Relaxed structures: TiPtTe4

In TiPtTe4, every Ti atom was replaced by V or Mo. Each began in the structure of TiPtTe4, and the atoms and the lattice relaxed within its symmetry.

TiPtTe4 (P-3m1), relaxed in r2SCAN+rVV10 (our DFT code):
{"group": "P-3m1", "cell": {"a": 3.935, "c": 11.947}, "sites": [["Pt", "1a", 0, 0, 0], ["Te", "2d", "1/3", "2/3", 0.1178], ["Te", "2d", "1/3", "2/3", 0.6363], ["Ti", "1b", 0, 0, 0.5]]}

TiPtTe4 (P-3m1), relaxed in vdW-DF2 (VASP):
{"group": "P-3m1", "cell": {"a": 4.091, "c": 12.885}, "sites": [["Pt", "1a", 0, 0, 0], ["Te", "2d", "1/3", "2/3", 0.1148], ["Te", "2d", "1/3", "2/3", 0.6286], ["Ti", "1b", 0, 0, 0.5]]}

VPtTe4 (P-3m1), spin-polarized, unstable to distortion according to a learned potential, relaxed in r2SCAN+rVV10 (our DFT code):
{"group": "P-3m1", "cell": {"a": 3.955, "c": 11.383}, "sites": [["Pt", "1a", 0, 0, 0], ["Te", "2d", "1/3", "2/3", 0.1227], ["Te", "2d", "1/3", "2/3", 0.6347], ["V", "1b", 0, 0, 0.5]]}

VPtTe4 (P-3m1), spin-polarized, unstable to distortion according to a learned potential, relaxed in rVV10 (our DFT code):
{"group": "P-3m1", "cell": {"a": 4.012, "c": 11.665}, "sites": [["Pt", "1a", 0, 0, 0], ["Te", "2d", "1/3", "2/3", 0.1235], ["Te", "2d", "1/3", "2/3", 0.6326], ["V", "1b", 0, 0, 0.5]]}

VPtTe4 (P-3m1), spin-polarized, unstable to distortion according to a learned potential, relaxed in LDA (GPAW):
{"group": "P-3m1", "cell": {"a": 3.876, "c": 11.09}, "sites": [["Pt", "1a", 0, 0, 0], ["Te", "2d", "1/3", "2/3", 0.1262], ["Te", "2d", "1/3", "2/3", 0.6359], ["V", "1b", 0, 0, 0.5]]}

VPtTe4 (P-3m1), spin-polarized, unstable to distortion according to a learned potential, relaxed in BEEF-vdW (VASP):
{"group": "P-3m1", "cell": {"a": 3.998, "c": 11.891}, "sites": [["Pt", "1a", 0, 0, 0], ["Te", "2d", "1/3", "2/3", 0.1197], ["Te", "2d", "1/3", "2/3", 0.63], ["V", "1b", 0, 0, 0.5]]}

MoPtTe4 (P-3m1), spin-polarized, unstable to distortion according to a learned potential, relaxed in r2SCAN+rVV10 (our DFT code):
{"group": "P-3m1", "cell": {"a": 3.998, "c": 11.47}, "sites": [["Mo", "1b", 0, 0, 0.5], ["Pt", "1a", 0, 0, 0], ["Te", "2d", "1/3", "2/3", 0.1199], ["Te", "2d", "1/3", "2/3", 0.6372]]}

MoPtTe4 (P-3m1), spin-polarized, unstable to distortion according to a learned potential, relaxed in rVV10 (our DFT code):
{"group": "P-3m1", "cell": {"a": 3.945, "c": 12.05}, "sites": [["Mo", "1b", 0, 0, 0.5], ["Pt", "1a", 0, 0, 0], ["Te", "2d", "1/3", "2/3", 0.1228], ["Te", "2d", "1/3", "2/3", 0.6376]]}

MoPtTe4 (P-3m1), spin-polarized, unstable to distortion according to a learned potential, relaxed in LDA (GPAW):
{"group": "P-3m1", "cell": {"a": 3.827, "c": 11.311}, "sites": [["Mo", "1b", 0, 0, 0.5], ["Pt", "1a", 0, 0, 0], ["Te", "2d", "1/3", "2/3", 0.1264], ["Te", "2d", "1/3", "2/3", 0.6422]]}
